Relaxed structures: MgAl3B8

The amount of C in MgAl3B8 was varied, by putting it in place of one B atom (site 2 of 2) in cells of 48 and 12 atoms. In each cell the atoms and the lattice relaxed.

MgAl3B8 (P6/mmm), relaxed in LDA (ABINIT):
{"group": "P6/mmm", "cell": {"a": 2.988, "c": 13.066}, "sites": [["Al", "1b", 0, 0, 0.5], ["Al", "2e", 0, 0, 0.2504], ["B", "4h", "1/3", "2/3", 0.1347], ["B", "4h", "1/3", "2/3", 0.377], ["Mg", "1a", 0, 0, 0]]}

MgAl3B8 (P6/mmm), relaxed in PBE+D3(BJ) (CP2K):
{"group": "P6/mmm", "cell": {"a": 2.998, "c": 13.118}, "sites": [["Al", "1b", 0, 0, 0.5], ["Al", "2e", 0, 0, 0.2509], ["B", "4h", "1/3", "2/3", 0.1355], ["B", "4h", "1/3", "2/3", 0.3772], ["Mg", "1a", 0, 0, 0]]}

C substituting for B (site 2 of 2) in MgAl3B8 (P6/mmm), 3.12% C, relaxed in PBE (GPAW):
{"group": "P3m1", "cell": {"a": 6.035, "c": 13.349}, "sites": [["Al", "1c", "2/3", "1/3", 0.249], ["Al", "1c", "2/3", "1/3", 0.502], ["Al", "1c", "2/3", "1/3", 0.7505], ["Al", "3d", 0.1667, 0.3334, 0.7503], ["Al", "3d", 0.1697, 0.3394, 0.2471], ["Al", "3d", 0.17, 0.34, 0.5037], ["B", "1a", 0, 0, 0.1349], ["B", "1a", 0, 0, 0.6223], ["B", "1a", 0, 0, 0.8656], ["B", "1b", "1/3", "2/3", 0.1323], ["B", "1b", "1/3", "2/3", 0.3766], ["B", "1b", "1/3", "2/3", 0.6249], ["B", "1b", "1/3", "2/3", 0.8656], ["B", "3d", 0, 0.5, 0.8656], ["B", "3d", 0.0019, 0.501, 0.3769], ["B", "3d", 0.3244, 0.1622, 0.3769], ["B", "3d", 0.3333, 0.1667, 0.6237], ["B", "3d", 0.3334, 0.1667, 0.8656], ["B", "3d", 0.3335, 0.1668, 0.1338], ["B", "3d", 0.5003, 0.0006, 0.1328], ["B", "3d", 0.5003, 0.0007, 0.6246], ["C", "1a", 0, 0, 0.377], ["Mg", "1c", "2/3", "1/3", 0.9991], ["Mg", "3d", 0.1666, 0.3331, 0.9992]]}

C substituting for B (site 2 of 2) in MgAl3B8 (P6/mmm), 12.5% C, relaxed in PBE (GPAW):
12
Lattice="2.9878 0 0 -1.4939 2.5875 0 0 0 14.0874" pbc="T T T"
B 1.728 1.012 1.725
B 0.234 1.874 1.752
Al 0.234 0.149 3.214
C 0.234 0.149 5.183
B 1.728 1.012 5.458
Al 0.234 0.149 7.248
B 0.234 1.874 8.963
B 1.728 1.012 9.053
Al 0.234 0.149 10.647
B 1.728 1.012 12.223
B 0.234 1.874 12.239
Mg 0.234 0.149 14.013

C substituting for B (site 2 of 2) in MgAl3B8 (P6/mmm), 12.5% C, relaxed in LDA (ABINIT):
12
Lattice="2.9522 0 0 -1.4761 2.5567 0 0 0 13.8166" pbc="T T T"
B 1.708 1 1.698
B 0.232 1.852 1.726
Al 0.232 0.147 3.153
C 0.232 0.147 5.092
B 1.708 1 5.351
Al 0.232 0.147 7.116
B 0.232 1.852 8.779
B 1.708 1 8.869
Al 0.232 0.147 10.442
B 1.708 1 11.985
B 0.232 1.852 11.999
Mg 0.232 0.147 13.745
